Relaxed structures: Hf2ZrSn2Se10

One point defect at a time was put into Hf2ZrSn2Se10: Se vacancy (next to 1 Sn and 2 Zr); Sn vacancy; Zr-on-Hf antisite. The perfect cell has 30 atoms. Its lattice was held, and the atoms relaxed.

Hf2ZrSn2Se10 (P-1), relaxed in rVV10:
{"group": "P-1", "cell": {"a": 3.837, "b": 7.31, "c": 14.799, "alpha": 95.26, "beta": 90.01, "gamma": 105.19}, "sites": [["Hf", "2i", 0.29, 0.5802, 0.9002], ["Se", "2i", 0.0712, 0.1424, 0.6179], ["Se", "2i", 0.1306, 0.2609, 0.9844], ["Se", "2i", 0.2768, 0.5529, 0.2152], ["Se", "2i", 0.3287, 0.6583, 0.578], ["Se", "2i", 0.4635, 0.9273, 0.8263], ["Sn", "2i", 0.1006, 0.2007, 0.2983], ["Zr", "1f", 0.5, 0, 0.5]]}

A neutral Se vacancy (next to 1 Sn and 2 Zr) in Hf2ZrSn2Se10 (P-1), 30-atom cell, relaxed in rVV10:
29
Lattice="-7.0485 1.9173 0.2919 0.0014 7.6743 -0.0007 0.7942 -3.8357 -14.7768" pbc="T T T"
Se -1.045 -0.006 -14.472
Se -1.031 3.85 -14.449
Hf -3.414 -0.002 -13.165
Hf -3.442 3.845 -13.148
Se -5.836 3.81 -11.951
Se -5.826 0.023 -11.946
Se -2.402 1.925 -11.567
Se -2.506 -1.922 -11.51
Sn -4.793 1.916 -10.159
Sn -4.989 5.755 -10.152
Se -0.624 -0.014 -9.262
Se -0.575 3.84 -9.027
Se -4.253 -0.095 -8.108
Se -4.269 3.923 -8.13
Zr 0.264 -1.774 -7.619
Zr 0.252 1.762 -7.63
Se -1.954 1.992 -6.081
Se -1.954 5.687 -6.073
Se -5.813 1.92 -5.518
Sn -1.11 0 -4.301
Sn -1.458 3.841 -4.133
Se -3.831 3.852 -2.986
Se -3.661 7.669 -3.038
Se -0.346 1.964 -2.516
Se -0.327 5.713 -2.513
Hf -2.853 1.885 -1.297
Hf -2.826 5.793 -1.29
Se -5.203 1.917 -0.078
Se -5.184 5.757 -0.06

A neutral Sn vacancy in Hf2ZrSn2Se10 (P-1), 30-atom cell, relaxed in rVV10:
29
Lattice="-7.0485 1.9173 0.2919 0.0014 7.6743 -0.0007 0.7942 -3.8357 -14.7768" pbc="T T T"
Se -0.992 -0.053 -14.385
Se -1.003 3.878 -14.41
Hf -3.416 0.084 -13.072
Hf -3.356 3.832 -13.12
Se -5.867 0.009 -11.915
Se -5.832 3.826 -11.901
Se -2.479 1.932 -11.456
Se -2.533 -1.896 -11.447
Sn -5.086 1.938 -10.066
Sn -5.044 5.77 -10.091
Se -0.461 0.044 -9.057
Se -0.426 3.895 -9.081
Se -4.172 0.046 -8.317
Se -4.143 3.859 -8.292
Zr 0.365 -1.857 -7.207
Zr -6.656 3.883 -6.946
Se -2.173 1.956 -6.385
Se -2.105 5.915 -6.227
Se -5.721 5.796 -5.377
Se -5.791 1.981 -5.348
Sn -1.682 3.859 -4.51
Se -3.14 0.147 -3.181
Se -0.996 1.326 -2.977
Se -3.897 3.96 -2.874
Se -0.309 5.273 -2.663
Hf -2.526 5.751 -1.333
Hf -2.913 2.019 -1.2
Se -5.037 5.773 -0.082
Se -5.227 1.883 -0.013

A neutral Zr-on-Hf antisite in Hf2ZrSn2Se10 (P-1), 30-atom cell, relaxed in rVV10:
30
Lattice="-7.0485 1.9173 0.2919 0.0014 7.6743 -0.0007 0.7942 -3.8357 -14.7768" pbc="T T T"
Se -1.059 -0.01 -14.461
Se -1.058 3.848 -14.462
Hf -3.376 0 -13.133
Hf -3.375 3.839 -13.134
Se -5.882 -0.002 -11.931
Se -5.881 3.84 -11.933
Se -2.532 -1.917 -11.463
Se -2.526 1.92 -11.467
Sn -5.068 1.92 -10.137
Sn -5.072 5.756 -10.132
Se -0.509 0 -9.093
Se -0.515 3.838 -9.09
Se -4.179 0.003 -8.347
Se -4.179 3.838 -8.348
Zr 0.396 -1.917 -7.392
Zr 0.393 1.919 -7.391
Se -2.07 1.917 -6.133
Se -2.07 5.755 -6.134
Se -5.739 1.919 -5.401
Se -5.732 5.754 -5.404
Sn -1.163 3.838 -4.352
Sn -1.168 -0.002 -4.349
Se -3.729 3.819 -3.032
Se -3.728 7.689 -3.033
Se -0.357 5.755 -2.553
Se -0.373 1.919 -2.543
Zr -2.896 5.755 -1.364
Hf -2.882 1.919 -1.35
Se -5.202 1.918 -0.015
Se -5.216 5.756 0.001
